Relaxed structures: Mo3Al

Films of Mo3Al with (010) faces were cut to different thicknesses. Each has the bulk's composition, and bare surfaces. Indices refer to the conventional cell of the ordered crystal (Immm). On the cubic axes of the simpler crystal in which Al and Mo aren't told apart, (010) is of the type {110}. The in-plane lattice was held at the bulk's, and all atoms relaxed.

Mo3Al (Immm), relaxed in PBE (VASP):
{"group": "Immm", "cell": {"a": 3.186, "b": 4.42, "c": 8.836}, "sites": [["Al", "2d", 0, 0.5, 0], ["Mo", "2b", 0, 0.5, 0.5], ["Mo", "4i", 0, 0, 0.2392]]}

The (010) surface of Mo3Al (Immm), 4.4 Å film, relaxed in PBE (VASP):
8
Lattice="8.8365 0 0 0 3.186 0 0 0 15.2099" pbc="T T F"
Mo 4.418 0 6.421
Al 0 0 6.533
Mo 2.34 1.593 6.635
Mo 6.496 1.593 6.635
Mo 2.078 0 8.574
Mo 6.758 0 8.574
Al 4.418 1.593 8.677
Mo 0 1.593 8.789

The (010) surface of Mo3Al (Immm), 6.6 Å film, relaxed in PBE (VASP):
12
Lattice="8.8365 0 0 0 3.186 0 0 0 17.4197" pbc="T T F"
Al 0 0 6.514
Mo 4.418 0 6.486
Mo 2.369 1.593 6.593
Mo 6.468 1.593 6.593
Mo 2.18 0 8.71
Mo 6.656 0 8.71
Mo 0 1.593 8.71
Al 4.418 1.593 8.71
Mo 2.369 1.593 10.826
Mo 6.468 1.593 10.826
Al 0 0 10.906
Mo 4.418 0 10.933

The (010) surface of Mo3Al (Immm), 8.8 Å film, relaxed in PBE (VASP):
16
Lattice="8.8365 0 0 0 3.186 0 0 0 19.6296" pbc="T T F"
Al 0 0 6.533
Mo 4.418 0 6.473
Mo 2.362 1.593 6.6
Mo 6.474 1.593 6.6
Mo 2.145 0 8.668
Mo 6.692 0 8.668
Al 4.418 1.593 8.695
Mo 0 1.593 8.755
Al 0 0 10.934
Mo 4.418 0 10.874
Mo 2.273 1.593 10.962
Mo 6.563 1.593 10.962
Mo 2.056 0 13.03
Mo 6.78 0 13.03
Al 4.418 1.593 13.096
Mo 0 1.593 13.157
